Relaxed structures: TaRu2RhAl2

One point defect at a time was put into TaRu2RhAl2: Rh-on-Ru antisite (site 2 of 4); Ru vacancy (site 3 of 4); Rh vacancy (site 2 of 2). The perfect cell has 48 atoms. Its lattice was held, and the atoms relaxed.

A neutral Rh-on-Ru antisite (site 2 of 4) in TaRu2RhAl2 (P4mm), 48-atom cell, relaxed in r2SCAN:
{"group": "I4mm", "cell": {"a": 6.048, "c": 37.127}, "sites": [["Al", "8c", 0.2478, 0.2478, 0.4215], ["Al", "8c", 0.2497, 0.2497, 0.9985], ["Al", "8c", 0.2499, 0.2499, 0.5759], ["Al", "8c", 0.2499, 0.2499, 0.7527], ["Rh", "2a", 0, 0, 0.1183], ["Rh", "2a", 0, 0, 0.2134], ["Rh", "2a", 0, 0, 0.6184], ["Rh", "2a", 0, 0, 0.7134], ["Rh", "2a", 0, 0, 0.8797], ["Rh", "4b", 0, 0.5, 0.1184], ["Rh", "4b", 0, 0.5, 0.2132], ["Ru", "2a", 0, 0, 0.0385], ["Ru", "2a", 0, 0, 0.2939], ["Ru", "2a", 0, 0, 0.3776], ["Ru", "2a", 0, 0, 0.4588], ["Ru", "2a", 0, 0, 0.5384], ["Ru", "2a", 0, 0, 0.7941], ["Ru", "2a", 0, 0, 0.9586], ["Ru", "4b", 0, 0.5, 0.0384], ["Ru", "4b", 0, 0.5, 0.2936], ["Ru", "4b", 0, 0.5, 0.3774], ["Ru", "4b", 0, 0.5, 0.4583], ["Ta", "8c", 0.2496, 0.2496, 0.3364], ["Ta", "8c", 0.25, 0.25, 0.6645]]}

A neutral Rh-on-Ru antisite (site 2 of 4) in TaRu2RhAl2 (P4mm), 48-atom cell, relaxed in PBEsol:
{"group": "I4mm", "cell": {"a": 6.023, "c": 37.061}, "sites": [["Al", "8c", 0.2481, 0.2481, 0.4211], ["Al", "8c", 0.2498, 0.2498, 0.9986], ["Al", "8c", 0.2499, 0.2499, 0.5763], ["Al", "8c", 0.2499, 0.2499, 0.7527], ["Rh", "2a", 0, 0, 0.1183], ["Rh", "2a", 0, 0, 0.2133], ["Rh", "2a", 0, 0, 0.6184], ["Rh", "2a", 0, 0, 0.7134], ["Rh", "2a", 0, 0, 0.8798], ["Rh", "4b", 0, 0.5, 0.1184], ["Rh", "4b", 0, 0.5, 0.2132], ["Ru", "2a", 0, 0, 0.0384], ["Ru", "2a", 0, 0, 0.2937], ["Ru", "2a", 0, 0, 0.3777], ["Ru", "2a", 0, 0, 0.4588], ["Ru", "2a", 0, 0, 0.5384], ["Ru", "2a", 0, 0, 0.7939], ["Ru", "2a", 0, 0, 0.9587], ["Ru", "4b", 0, 0.5, 0.0384], ["Ru", "4b", 0, 0.5, 0.2934], ["Ru", "4b", 0, 0.5, 0.3776], ["Ru", "4b", 0, 0.5, 0.4583], ["Ta", "8c", 0.2496, 0.2496, 0.3363], ["Ta", "8c", 0.25, 0.25, 0.6647]]}

A neutral Ru vacancy (site 3 of 4) in TaRu2RhAl2 (P4mm), 48-atom cell, relaxed in r2SCAN:
{"group": "I4mm", "cell": {"a": 6.048, "c": 37.127}, "sites": [["Al", "8c", 0.2442, 0.2442, 0.4988], ["Al", "8c", 0.2474, 0.2474, 0.9213], ["Al", "8c", 0.2486, 0.2486, 0.0756], ["Al", "8c", 0.2499, 0.2499, 0.753], ["Rh", "2a", 0, 0, 0.1168], ["Rh", "2a", 0, 0, 0.2136], ["Rh", "2a", 0, 0, 0.6194], ["Rh", "2a", 0, 0, 0.7124], ["Rh", "4b", 0, 0.5, 0.1184], ["Rh", "4b", 0, 0.5, 0.2132], ["Ru", "2a", 0, 0, 0.0364], ["Ru", "2a", 0, 0, 0.294], ["Ru", "2a", 0, 0, 0.3779], ["Ru", "2a", 0, 0, 0.458], ["Ru", "2a", 0, 0, 0.5398], ["Ru", "2a", 0, 0, 0.7934], ["Ru", "2a", 0, 0, 0.8786], ["Ru", "4b", 0, 0.5, 0.0381], ["Ru", "4b", 0, 0.5, 0.2939], ["Ru", "4b", 0, 0.5, 0.3783], ["Ru", "4b", 0, 0.5, 0.4585], ["Ta", "8c", 0.2472, 0.2472, 0.1644], ["Ta", "8c", 0.2499, 0.2499, 0.337]]}

A neutral Ru vacancy (site 3 of 4) in TaRu2RhAl2 (P4mm), 48-atom cell, relaxed in PBEsol:
{"group": "I4mm", "cell": {"a": 6.023, "c": 37.061}, "sites": [["Al", "8c", 0.2468, 0.2468, 0.9211], ["Al", "8c", 0.2472, 0.2472, 0.4985], ["Al", "8c", 0.2495, 0.2495, 0.076], ["Al", "8c", 0.25, 0.25, 0.253], ["Rh", "2a", 0, 0, 0.1176], ["Rh", "2a", 0, 0, 0.2134], ["Rh", "2a", 0, 0, 0.6189], ["Rh", "2a", 0, 0, 0.7127], ["Rh", "4b", 0, 0.5, 0.1183], ["Rh", "4b", 0, 0.5, 0.2133], ["Ru", "2a", 0, 0, 0.0372], ["Ru", "2a", 0, 0, 0.2939], ["Ru", "2a", 0, 0, 0.3781], ["Ru", "2a", 0, 0, 0.4579], ["Ru", "2a", 0, 0, 0.5392], ["Ru", "2a", 0, 0, 0.7934], ["Ru", "2a", 0, 0, 0.8786], ["Ru", "4b", 0, 0.5, 0.0379], ["Ru", "4b", 0, 0.5, 0.2939], ["Ru", "4b", 0, 0.5, 0.3784], ["Ru", "4b", 0, 0.5, 0.4584], ["Ta", "8c", 0.2484, 0.2484, 0.1646], ["Ta", "8c", 0.2498, 0.2498, 0.3369]]}

A neutral Rh vacancy (site 2 of 2) in TaRu2RhAl2 (P4mm), 48-atom cell, relaxed in r2SCAN:
{"group": "I4mm", "cell": {"a": 6.048, "c": 37.127}, "sites": [["Al", "8c", 0.2379, 0.2379, 0.2509], ["Al", "8c", 0.2492, 0.2492, 0.4207], ["Al", "8c", 0.2493, 0.2493, 0.9991], ["Al", "8c", 0.2497, 0.2497, 0.0769], ["Rh", "2a", 0, 0, 0.1217], ["Rh", "2a", 0, 0, 0.6216], ["Rh", "2a", 0, 0, 0.7133], ["Rh", "4b", 0, 0.5, 0.1198], ["Rh", "4b", 0, 0.5, 0.2107], ["Ru", "2a", 0, 0, 0.0399], ["Ru", "2a", 0, 0, 0.2941], ["Ru", "2a", 0, 0, 0.3775], ["Ru", "2a", 0, 0, 0.4591], ["Ru", "2a", 0, 0, 0.54], ["Ru", "2a", 0, 0, 0.792], ["Ru", "2a", 0, 0, 0.8774], ["Ru", "2a", 0, 0, 0.9585], ["Ru", "4b", 0, 0.5, 0.0394], ["Ru", "4b", 0, 0.5, 0.2921], ["Ru", "4b", 0, 0.5, 0.377], ["Ru", "4b", 0, 0.5, 0.4587], ["Ta", "8c", 0.2471, 0.2471, 0.1657], ["Ta", "8c", 0.2491, 0.2491, 0.8357]]}

A neutral Rh vacancy (site 2 of 2) in TaRu2RhAl2 (P4mm), 48-atom cell, relaxed in PBEsol:
{"group": "I4mm", "cell": {"a": 6.023, "c": 37.061}, "sites": [["Al", "8c", 0.2393, 0.2393, 0.2512], ["Al", "8c", 0.2489, 0.2489, 0.0771], ["Al", "8c", 0.2494, 0.2494, 0.9989], ["Al", "8c", 0.2495, 0.2495, 0.4203], ["Rh", "2a", 0, 0, 0.1214], ["Rh", "2a", 0, 0, 0.6196], ["Rh", "2a", 0, 0, 0.7144], ["Rh", "4b", 0, 0.5, 0.1192], ["Rh", "4b", 0, 0.5, 0.2116], ["Ru", "2a", 0, 0, 0.0394], ["Ru", "2a", 0, 0, 0.2941], ["Ru", "2a", 0, 0, 0.3778], ["Ru", "2a", 0, 0, 0.4588], ["Ru", "2a", 0, 0, 0.5394], ["Ru", "2a", 0, 0, 0.7927], ["Ru", "2a", 0, 0, 0.8777], ["Ru", "2a", 0, 0, 0.9584], ["Ru", "4b", 0, 0.5, 0.0391], ["Ru", "4b", 0, 0.5, 0.2923], ["Ru", "4b", 0, 0.5, 0.3773], ["Ru", "4b", 0, 0.5, 0.4585], ["Ta", "8c", 0.2491, 0.2491, 0.8359], ["Ta", "8c", 0.2493, 0.2493, 0.6656]]}
